Crystal record: YCuZn5 (P4/mmm)

YCuZn5 was modelled from YCuIn5 (P4/mmm) by replacing In by Ga, then replacing Ga by Zn.

How was it computed?
Our DFT code relaxed the cell in r2SCAN, with our DFT code's soft PAW datasets, plane waves to 500 eV, Gaussian smearing of 0.1 eV. A copy was also relaxed with the hybrid HSE06 (our DFT code), PBEsol (our DFT code) and the machine-learned potential PET-OMat-S.

Computing times, on virtual CPUs of a shared AMD EPYC server
Method | k-points | One run
r2SCAN (our DFT code) | 9×9×6 | 49 s on 1 CPU
PBEsol (our DFT code) | 9×9×6 | 35 s on 1 CPU
r2SCAN+rVV10+SOC (our DFT code) | 9×9×6 | 50 s on 2 CPUs
HSE06 (our DFT code) | 7×7×5 | 68 s on 4 CPUs
PET-OMat-S | n/a | under 1 s on 1 CPU
One run is the wall time to compute the 7-atom cell from scratch, at fixed geometry with those k-points, plus any analysis of its bands, orbitals and charges, which differs between methods.

r2SCAN: This metal's phonons change too much with the k-mesh or smearing to give. HSE06 tends to make a metal's bands too wide and its moments too large, so a GGA is often nearer to measurement. The density of states is a broadened average over interpolated bands, and can be 20% or more from the value at the Fermi level itself.

Where are the atoms?
The crystal is tetragonal (P4/mmm). Its primitive cell in fractional coordinates:
a, b, c = 4.251, 4.251, 6.66 Å; α, β, γ = 90°, 90°, 90°
Cu 0 0 0.5
Y 0 0 0
Zn 0.5 0.5 0
Zn 0 0.5 0.3061
Zn 0 0.5 0.6939
Zn 0.5 0 0.3061
Zn 0.5 0 0.6939

What is known of its stability?
At 0 K, PBEsol finds no imaginary vibration at the zone centre, though PET-OMat-S finds a vibration that is very soft or unstable.

What does the calculation predict?
Property | r2SCAN | HSE06 | PBEsol | PET-OMat-S
Formation energy (eV/atom) | −0.170 | −0.160 | −0.150 | −0.182
Volume per atom (Å³) | 17.19 | 17.89 | 16.81 | 17.77
Bulk modulus (GPa) | n/a | 69 | 81 | 69
Density of states at E_F (states/eV per atom) | 0.46 | 0.49 | 0.50 | n/a

It has no band gap in r2SCAN, and the states at the Fermi level are mainly Y d and Zn p. It has none in HSE06 either. r2SCAN-L in the program VASP has no result, as its relaxation didn't settle in 14 steps.